Relaxed structures: HfPt2O6

Films of HfPt2O6 were cut with (10-10), (11-20) or (10-11) faces. Each has the bulk's composition, and bare surfaces. Indices refer to the conventional cell of the ordered crystal (P-31m). The in-plane lattice was held at the bulk's, and all atoms relaxed.

The (10-10) surface of HfPt2O6 (P-31m), 13.5 Å film, relaxed in r2SCAN:
27
Lattice="5.1868 0 0 0 4.3936 0 0 0 25.0419" pbc="T T F"
O 1.543 1.201 6.516
O 3.644 3.193 6.516
Pt 0 0 6.592
Hf 2.593 2.197 7.855
O 4.362 1.017 8.051
O 0.824 3.376 8.051
Pt 0 0 9.545
O 1.72 1.049 9.551
O 3.467 3.345 9.551
Pt 2.593 0 11.019
O 4.31 1.035 11.003
O 0.876 3.359 11.003
O 1.755 1.056 12.521
Hf 0 2.197 12.521
O 3.432 3.337 12.521
Pt 2.593 0 14.023
O 4.31 1.035 14.039
O 0.876 3.359 14.039
Pt 0 0 15.497
O 1.72 1.049 15.491
O 3.467 3.345 15.491
O 4.362 1.017 16.991
O 0.824 3.376 16.991
Hf 2.593 2.197 17.187
Pt 0 0 18.45
O 1.543 1.201 18.526
O 3.644 3.193 18.526

The (10-10) surface of HfPt2O6 (P-31m), 13.5 Å film, relaxed in PBEsol:
27
Lattice="5.1894 0 0 0 4.346 0 0 0 25.0419" pbc="T T F"
O 1.526 1.155 6.532
O 3.664 3.191 6.532
Pt 0 0 6.557
Hf 2.595 2.173 7.874
O 4.343 1.034 8.092
O 0.846 3.312 8.092
Pt 0 0 9.539
O 1.719 1.04 9.561
O 3.47 3.306 9.561
Pt 2.595 0 11.019
O 4.309 1.028 11
O 0.88 3.318 11
O 1.759 1.044 12.521
Hf 0 2.173 12.521
O 3.43 3.302 12.521
Pt 2.595 0 14.023
O 4.309 1.028 14.041
O 0.88 3.318 14.041
Pt 0 0 15.503
O 1.719 1.04 15.481
O 3.47 3.306 15.481
O 4.343 1.034 16.95
O 0.846 3.312 16.95
Hf 2.595 2.173 17.168
Pt 0 0 18.484
O 1.526 1.155 18.51
O 3.664 3.191 18.51

The (11-20) surface of HfPt2O6 (P-31m), 10.4 Å film, relaxed in r2SCAN:
36
Lattice="4.3936 0 0 0 8.9838 0 0 0 22.547" pbc="T T F"
O 0.929 0 6.469
O 1.173 2.967 6.572
O 1.173 6.017 6.572
Pt 0.103 1.514 7.349
Pt 0.103 7.469 7.349
Hf 2.032 4.492 7.484
O 3.361 0 8.175
O 3.433 3.021 8.263
O 3.433 5.963 8.263
O 1.036 1.557 9.072
O 1.036 7.427 9.072
O 1.103 4.492 9.255
Hf 2.283 0 9.909
Pt 0.011 3.002 9.99
Pt 0.011 5.981 9.99
O 3.329 1.529 10.805
O 3.329 7.455 10.805
O 3.382 4.492 10.864
O 1.012 0 11.683
O 1.065 2.963 11.742
O 1.065 6.02 11.742
Pt 4.383 1.49 12.556
Hf 2.111 4.492 12.638
Pt 4.383 7.494 12.556
O 3.291 0 13.292
O 3.357 2.935 13.475
O 3.357 6.049 13.475
O 0.96 1.471 14.284
O 0.96 7.513 14.284
O 1.032 4.492 14.372
Hf 2.362 0 15.063
Pt 4.291 2.978 15.198
Pt 4.291 6.006 15.198
O 3.22 1.525 15.975
O 3.22 7.459 15.975
O 3.464 4.492 16.078

The (11-20) surface of HfPt2O6 (P-31m), 10.4 Å film, relaxed in PBEsol:
36
Lattice="4.346 0 0 0 8.9883 0 0 0 22.547" pbc="T T F"
O 0.891 0 6.455
O 1.145 2.967 6.567
O 1.145 6.021 6.567
Pt 0.089 1.513 7.344
Pt 0.089 7.475 7.344
Hf 2.005 4.494 7.474
O 3.312 0 8.156
O 3.392 3.016 8.26
O 3.392 5.972 8.26
O 1.029 1.56 9.085
O 1.029 7.428 9.085
O 1.092 4.494 9.251
Hf 2.248 0 9.906
Pt 0.012 3.003 9.99
Pt 0.012 5.986 9.99
O 3.294 1.53 10.809
O 3.294 7.458 10.809
O 3.342 4.494 10.855
O 1.004 0 11.692
O 1.052 2.964 11.738
O 1.052 6.024 11.738
Pt 4.334 1.492 12.557
Hf 2.098 4.494 12.641
Pt 4.334 7.497 12.557
O 3.254 0 13.296
O 3.317 2.934 13.462
O 3.317 6.054 13.462
O 0.954 1.478 14.287
O 0.954 7.51 14.287
O 1.034 4.494 14.391
Hf 2.341 0 15.073
Pt 4.257 2.981 15.203
Pt 4.257 6.007 15.203
O 3.201 1.527 15.98
O 3.201 7.461 15.98
O 3.455 4.494 16.092

The (10-11) surface of HfPt2O6 (P-31m), 12.5 Å film, relaxed in r2SCAN:
36
Lattice="5.1868 0 0 -2.5934 6.2832 0 0 0 24.8645" pbc="T T F"
O 4.219 2.121 6.487
O 0.96 5.713 6.911
Pt 2.66 1.161 7.167
O 1.714 2.95 7.358
O 0.868 0.41 7.779
Hf 2.442 4.889 7.812
Pt 0.014 2.247 8.162
O -0.811 4.037 8.53
O 3.478 1.501 8.902
O 1.681 5.151 9.645
O 0.889 2.571 10.024
Pt -0.014 4.343 10.335
O -0.903 6.127 10.595
Hf 2.553 1.752 10.857
O 3.47 3.628 11.099
Pt 2.589 5.416 11.405
O 4.354 0.941 11.672
O 0.869 4.674 12.135
O 1.725 2.027 12.729
O -1.761 5.76 13.193
Pt 0.004 1.285 13.459
O -0.877 3.073 13.765
Hf 0.041 4.95 14.008
O 3.497 0.574 14.269
Pt 2.607 2.358 14.53
O 1.705 4.13 14.841
O 0.912 1.55 15.219
O -0.885 5.2 15.963
O 3.405 2.664 16.334
Pt 2.58 4.454 16.703
O 4.319 0.008 17.086
Hf 0.151 1.812 17.052
O 0.879 3.751 17.506
Pt -0.067 5.54 17.698
O 1.633 0.988 17.954
O -1.625 4.58 18.378

The (10-11) surface of HfPt2O6 (P-31m), 12.5 Å film, relaxed in PBEsol:
36
Lattice="5.1894 0 0 -2.5947 6.2518 0 0 0 24.8645" pbc="T T F"
O 4.189 2.082 6.523
O 0.952 5.642 6.956
Pt 2.637 1.11 7.195
O 1.69 2.886 7.368
O 0.855 0.374 7.794
Hf 2.437 4.811 7.831
Pt -0.002 2.198 8.185
O -0.819 3.986 8.551
O 3.482 1.47 8.933
O 1.678 5.1 9.66
O 0.885 2.532 10.026
Pt -0.014 4.301 10.346
O -0.905 6.077 10.604
Hf 2.557 1.726 10.864
O 3.473 3.598 11.109
Pt 2.59 5.378 11.41
O 4.357 0.929 11.676
O 0.871 4.641 12.134
O 1.723 2.026 12.731
O -1.762 5.739 13.188
Pt 0.005 1.29 13.454
O -0.878 3.07 13.755
Hf 0.037 4.942 14.001
O 3.5 0.59 14.26
Pt 2.609 2.367 14.518
O 1.71 4.136 14.839
O 0.916 1.567 15.204
O -0.888 5.198 15.931
O 3.414 2.681 16.314
Pt 2.596 4.47 16.68
Hf 0.158 1.857 17.033
O 4.334 0.042 17.07
O 0.904 3.781 17.497
Pt -0.043 5.557 17.669
O 1.643 1.026 17.909
O -1.594 4.586 18.341

The (10-11) surface of HfPt2O6 (P-31m), 12.5 Å film, relaxed in r2SCAN+D3(BJ):
36
Lattice="5.1816 0 0 -2.5908 6.2627 0 0 0 24.8645" pbc="T T F"
O 4.219 2.102 6.496
O 0.959 5.675 6.913
Pt 2.661 1.142 7.176
O 1.714 2.927 7.369
O 0.871 0.396 7.793
Hf 2.443 4.859 7.821
Pt 0.015 2.228 8.173
O -0.812 4.016 8.539
O 3.475 1.485 8.911
O 1.679 5.129 9.65
O 0.886 2.554 10.031
Pt -0.014 4.323 10.341
O -0.903 6.104 10.599
Hf 2.552 1.74 10.86
O 3.467 3.611 11.105
Pt 2.586 5.395 11.408
O 4.35 0.939 11.672
O 0.868 4.655 12.136
O 1.722 2.024 12.728
O -1.759 5.741 13.192
Pt 0.004 1.284 13.456
O -0.877 3.068 13.759
Hf 0.039 4.939 14.005
O 3.494 0.576 14.265
Pt 2.605 2.356 14.524
O 1.705 4.125 14.833
O 0.912 1.55 15.214
O -0.884 5.195 15.954
O 3.403 2.664 16.326
Pt 2.576 4.451 16.691
Hf 0.148 1.82 17.043
O 4.311 0.021 17.072
O 0.876 3.752 17.495
Pt -0.07 5.537 17.689
O 1.632 1.004 17.951
O -1.628 4.577 18.369
